Relaxed structures: PtNiSi

In PtNiSi, one Si atom in 8 was replaced by Ge or In. All runs used one cell of 24 atoms, in which the atoms and the lattice relaxed.

PtNiSi (P4/nmm), relaxed in BEEF-vdW (VASP):
{"group": "P4/nmm", "origin": 2, "cell": {"a": 3.59, "c": 6.088}, "sites": [["Ni", "2a", 0.25, 0.75, 0], ["Pt", "2c", 0.25, 0.25, 0.3636], ["Si", "2c", 0.25, 0.25, 0.7557]]}

PtNiSi (P4/nmm), relaxed in r2SCAN+SOC (our DFT code):
{"group": "P4/nmm", "origin": 2, "cell": {"a": 3.554, "c": 5.996}, "sites": [["Ni", "2a", 0.25, 0.75, 0], ["Pt", "2c", 0.25, 0.25, 0.363], ["Si", "2c", 0.25, 0.25, 0.756]]}

PtNiSi (P4/nmm), relaxed in HSE03 (our DFT code):
{"group": "P4/nmm", "origin": 2, "cell": {"a": 3.544, "c": 5.993}, "sites": [["Ni", "2a", 0.25, 0.75, 0], ["Pt", "2c", 0.25, 0.25, 0.3646], ["Si", "2c", 0.25, 0.25, 0.7576]]}

PtNiSi (P4/nmm), relaxed in HSE06 (our DFT code):
{"group": "P4/nmm", "origin": 2, "cell": {"a": 3.541, "c": 5.988}, "sites": [["Ni", "2a", 0.25, 0.75, 0], ["Pt", "2c", 0.25, 0.25, 0.3647], ["Si", "2c", 0.25, 0.25, 0.7578]]}

Ge substituting for Si in PtNiSi (P4/nmm), 1 in 8, relaxed in r2SCAN (our DFT code):
{"group": "I4mm", "cell": {"a": 7.131, "c": 12.039}, "sites": [["Ge", "2a", 0, 0, 0.3776], ["Ni", "8d", 0, 0.2498, 0.9994], ["Ni", "8d", 0, 0.2534, 0.5027], ["Pt", "2a", 0, 0, 0.1765], ["Pt", "2a", 0, 0, 0.6799], ["Pt", "4b", 0, 0.5, 0.1823], ["Pt", "8c", 0.2455, 0.2455, 0.8177], ["Si", "2a", 0, 0, 0.8774], ["Si", "4b", 0, 0.5, 0.3784], ["Si", "8c", 0.2489, 0.2489, 0.1219]]}

Ge substituting for Si in PtNiSi (P4/nmm), 1 in 8, relaxed in PBEsol (our DFT code):
{"group": "I4mm", "cell": {"a": 7.099, "c": 12.038}, "sites": [["Ge", "2a", 0, 0, 0.3774], ["Ni", "8d", 0, 0.2498, 0.9994], ["Ni", "8d", 0, 0.2532, 0.5027], ["Pt", "2a", 0, 0, 0.1765], ["Pt", "2a", 0, 0, 0.68], ["Pt", "4b", 0, 0.5, 0.1823], ["Pt", "8c", 0.2458, 0.2458, 0.8178], ["Si", "2a", 0, 0, 0.8773], ["Si", "4b", 0, 0.5, 0.3782], ["Si", "8c", 0.2489, 0.2489, 0.1221]]}

Ge substituting for Si in PtNiSi (P4/nmm), 1 in 8, relaxed in BEEF-vdW (VASP):
{"group": "I4mm", "cell": {"a": 7.204, "c": 12.225}, "sites": [["Ge", "2a", 0, 0, 0.3774], ["Ni", "8d", 0, 0.2497, 0.9994], ["Ni", "8d", 0, 0.2536, 0.5029], ["Pt", "2a", 0, 0, 0.1763], ["Pt", "2a", 0, 0, 0.68], ["Pt", "4b", 0, 0.5, 0.1826], ["Pt", "8c", 0.2454, 0.2454, 0.8174], ["Si", "2a", 0, 0, 0.8771], ["Si", "4b", 0, 0.5, 0.3781], ["Si", "8c", 0.2488, 0.2488, 0.1223]]}

Ge substituting for Si in PtNiSi (P4/nmm), 1 in 8, relaxed in r2SCAN+SOC (our DFT code):
{"group": "I4mm", "cell": {"a": 7.13, "c": 12.033}, "sites": [["Ge", "2a", 0, 0, 0.3774], ["Ni", "8d", 0, 0.2498, 0.9994], ["Ni", "8d", 0, 0.2533, 0.5027], ["Pt", "2a", 0, 0, 0.1764], ["Pt", "2a", 0, 0, 0.6798], ["Pt", "4b", 0, 0.5, 0.1822], ["Pt", "8c", 0.2455, 0.2455, 0.8178], ["Si", "2a", 0, 0, 0.8773], ["Si", "4b", 0, 0.5, 0.3783], ["Si", "8c", 0.2489, 0.2489, 0.1221]]}

Ge substituting for Si in PtNiSi (P4/nmm), 1 in 8, relaxed in HSE03 (our DFT code):
{"group": "I4mm", "cell": {"a": 7.109, "c": 12.03}, "sites": [["Ge", "2a", 0, 0, 0.3784], ["Ni", "8d", 0, 0.2497, 0.9993], ["Ni", "8d", 0, 0.2534, 0.5029], ["Pt", "2a", 0, 0, 0.1773], ["Pt", "2a", 0, 0, 0.6809], ["Pt", "4b", 0, 0.5, 0.183], ["Pt", "8c", 0.2463, 0.2463, 0.8169], ["Si", "2a", 0, 0, 0.878], ["Si", "4b", 0, 0.5, 0.3791], ["Si", "8c", 0.2488, 0.2488, 0.1213]]}

Ge substituting for Si in PtNiSi (P4/nmm), 1 in 8, relaxed in HSE06 (our DFT code):
{"group": "I4mm", "cell": {"a": 7.101, "c": 12.02}, "sites": [["Ge", "2a", 0, 0, 0.3785], ["Ni", "8d", 0, 0.2497, 0.9993], ["Ni", "8d", 0, 0.2534, 0.5029], ["Pt", "2a", 0, 0, 0.1774], ["Pt", "2a", 0, 0, 0.681], ["Pt", "4b", 0, 0.5, 0.183], ["Pt", "8c", 0.2463, 0.2463, 0.8169], ["Si", "2a", 0, 0, 0.8781], ["Si", "4b", 0, 0.5, 0.3791], ["Si", "8c", 0.2489, 0.2489, 0.1212]]}

In substituting for Si in PtNiSi (P4/nmm), 1 in 8, relaxed in r2SCAN (our DFT code):
{"group": "I4mm", "cell": {"a": 7.148, "c": 12.244}, "sites": [["In", "2a", 0, 0, 0.3722], ["Ni", "8d", 0, 0.2498, 0.9974], ["Ni", "8d", 0, 0.2611, 0.5099], ["Pt", "2a", 0, 0, 0.1623], ["Pt", "2a", 0, 0, 0.6758], ["Pt", "4b", 0, 0.5, 0.1855], ["Pt", "8c", 0.2373, 0.2373, 0.8159], ["Si", "2a", 0, 0, 0.8762], ["Si", "4b", 0, 0.5, 0.3797], ["Si", "8c", 0.247, 0.247, 0.1226]]}

In substituting for Si in PtNiSi (P4/nmm), 1 in 8, relaxed in PBEsol (our DFT code):
{"group": "I4mm", "cell": {"a": 7.116, "c": 12.239}, "sites": [["In", "2a", 0, 0, 0.3722], ["Ni", "8d", 0, 0.2498, 0.9973], ["Ni", "8d", 0, 0.2606, 0.5098], ["Pt", "2a", 0, 0, 0.1627], ["Pt", "2a", 0, 0, 0.6761], ["Pt", "4b", 0, 0.5, 0.1852], ["Pt", "8c", 0.2374, 0.2374, 0.8159], ["Si", "2a", 0, 0, 0.8761], ["Si", "4b", 0, 0.5, 0.3794], ["Si", "8c", 0.2469, 0.2469, 0.1228]]}

In substituting for Si in PtNiSi (P4/nmm), 1 in 8, relaxed in BEEF-vdW (VASP):
{"group": "I4mm", "cell": {"a": 7.223, "c": 12.441}, "sites": [["In", "2a", 0, 0, 0.3723], ["Ni", "8d", 0, 0.2497, 0.9973], ["Ni", "8d", 0, 0.2614, 0.51], ["Pt", "2a", 0, 0, 0.1627], ["Pt", "2a", 0, 0, 0.6758], ["Pt", "4b", 0, 0.5, 0.1858], ["Pt", "8c", 0.2368, 0.2368, 0.8155], ["Si", "2a", 0, 0, 0.8759], ["Si", "4b", 0, 0.5, 0.3794], ["Si", "8c", 0.2468, 0.2468, 0.1229]]}

In substituting for Si in PtNiSi (P4/nmm), 1 in 8, relaxed in r2SCAN+SOC (our DFT code):
{"group": "I4mm", "cell": {"a": 7.149, "c": 12.23}, "sites": [["In", "2a", 0, 0, 0.3721], ["Ni", "8d", 0, 0.2499, 0.9974], ["Ni", "8d", 0, 0.2611, 0.5099], ["Pt", "2a", 0, 0, 0.1621], ["Pt", "2a", 0, 0, 0.6758], ["Pt", "4b", 0, 0.5, 0.1853], ["Pt", "8c", 0.2373, 0.2373, 0.816], ["Si", "2a", 0, 0, 0.8761], ["Si", "4b", 0, 0.5, 0.3795], ["Si", "8c", 0.247, 0.247, 0.1228]]}

In substituting for Si in PtNiSi (P4/nmm), 1 in 8, relaxed in HSE03 (our DFT code):
{"group": "I4mm", "cell": {"a": 7.123, "c": 12.246}, "sites": [["In", "2a", 0, 0, 0.3738], ["Ni", "8d", 0, 0.2494, 0.9971], ["Ni", "8d", 0, 0.2614, 0.5101], ["Pt", "2a", 0, 0, 0.1641], ["Pt", "2a", 0, 0, 0.6766], ["Pt", "4b", 0, 0.5, 0.1863], ["Pt", "8c", 0.2377, 0.2377, 0.8149], ["Si", "2a", 0, 0, 0.8767], ["Si", "4b", 0, 0.5, 0.3803], ["Si", "8c", 0.247, 0.247, 0.1218]]}

In substituting for Si in PtNiSi (P4/nmm), 1 in 8, relaxed in HSE06 (our DFT code):
{"group": "I4mm", "cell": {"a": 7.116, "c": 12.237}, "sites": [["In", "2a", 0, 0, 0.3739], ["Ni", "8d", 0, 0.2494, 0.9971], ["Ni", "8d", 0, 0.2614, 0.51], ["Pt", "2a", 0, 0, 0.1643], ["Pt", "2a", 0, 0, 0.6766], ["Pt", "4b", 0, 0.5, 0.1863], ["Pt", "8c", 0.2378, 0.2378, 0.8149], ["Si", "2a", 0, 0, 0.8768], ["Si", "4b", 0, 0.5, 0.3804], ["Si", "8c", 0.247, 0.247, 0.1217]]}
